Relaxed structures: Ag4Cu

In Ag4Cu, a fraction x of the Cu atoms was replaced by Ni. Every composition used one cell of 10 atoms with 2 of these sites, and the atoms and the lattice relaxed.

Ag4Cu (Fmmm), relaxed in PBEsol (doubtful: the k-mesh, or the interpolation on it, may be too coarse):
{"group": "Fmmm", "cell": {"a": 4.024, "b": 4.037, "c": 19.22}, "sites": [["Ag", "8i", 0, 0, 0.1968], ["Ag", "8i", 0, 0, 0.4098], ["Cu", "4a", 0, 0, 0]]}

Ag8CuNi (Cmmm), relaxed in HSE12s (doubtful: the k-mesh, or the interpolation on it, may be too coarse):
{"group": "Cmmm", "cell": {"a": 4.093, "b": 19.841, "c": 4.063}, "sites": [["Ag", "4i", 0, 0.1961, 0], ["Ag", "4i", 0, 0.4109, 0], ["Ag", "4j", 0, 0.0889, 0.5], ["Ag", "4j", 0, 0.3036, 0.5], ["Cu", "2c", 0, 0.5, 0.5], ["Ni", "2a", 0, 0, 0]]}

Ag4Ni (Fmmm), relaxed in PBEsol (doubtful: the k-mesh, or the interpolation on it, may be too coarse):
{"group": "Fmmm", "cell": {"a": 4.01, "b": 4.013, "c": 19.068}, "sites": [["Ag", "8i", 0, 0, 0.1962], ["Ag", "8i", 0, 0, 0.4111], ["Ni", "4a", 0, 0, 0]]}

Ag4Ni (Fmmm), relaxed in r2SCAN (doubtful: the k-mesh, or the interpolation on it, may be too coarse):
{"group": "Fmmm", "cell": {"a": 4.058, "b": 4.063, "c": 19.202}, "sites": [["Ag", "8i", 0, 0, 0.1959], ["Ag", "8i", 0, 0, 0.412], ["Ni", "4a", 0, 0, 0]]}

Ag4Ni (Fmmm), relaxed in HSE06 (doubtful: the k-mesh, or the interpolation on it, may be too coarse):
{"group": "Fmmm", "cell": {"a": 4.112, "b": 4.118, "c": 19.109}, "sites": [["Ag", "8i", 0, 0, 0.1955], ["Ag", "8i", 0, 0, 0.4126], ["Ni", "4a", 0, 0, 0]]}
